Relaxed structures: IrCo

Biaxial strain was applied to IrCo in the (0001) plane. Positive strain is tensile. Indices refer to the conventional cell of the ordered crystal (R-3m). On the cubic axes of the simpler crystal in which Co and Ir aren't told apart, (0001) is of the type {111}. The atoms and the rest of the lattice relaxed, so that the only stress is the imposed one.

IrCo (R-3m), -0.75% biaxial strain in the (0001) plane, spin-polarized, not the ground state, relaxed in PBE (Quantum ESPRESSO):
{"group": "R-3m", "cell": {"a": 2.644, "c": 12.663}, "sites": [["Co", "3a", 0, 0, 0], ["Ir", "3b", 0, 0, 0.5]]}

IrCo (R-3m), -1.5% biaxial strain in the (0001) plane, spin-polarized, not the ground state, relaxed in PBE (Quantum ESPRESSO):
{"group": "R-3m", "cell": {"a": 2.624, "c": 12.709}, "sites": [["Co", "3a", 0, 0, 0], ["Ir", "3b", 0, 0, 0.5]]}

IrCo (R-3m), -2.25% biaxial strain in the (0001) plane, spin-polarized, not the ground state, relaxed in PBE (Quantum ESPRESSO):
{"group": "R-3m", "cell": {"a": 2.604, "c": 12.756}, "sites": [["Co", "3a", 0, 0, 0], ["Ir", "3b", 0, 0, 0.5]]}

IrCo (R-3m), -2.25% biaxial strain in the (0001) plane, other dimensions held, spin-polarized, not the ground state, relaxed in PBE (Quantum ESPRESSO):
{"group": "R-3m", "cell": {"a": 2.604, "c": 12.616}, "sites": [["Co", "3a", 0, 0, 0], ["Ir", "3b", 0, 0, 0.5]]}
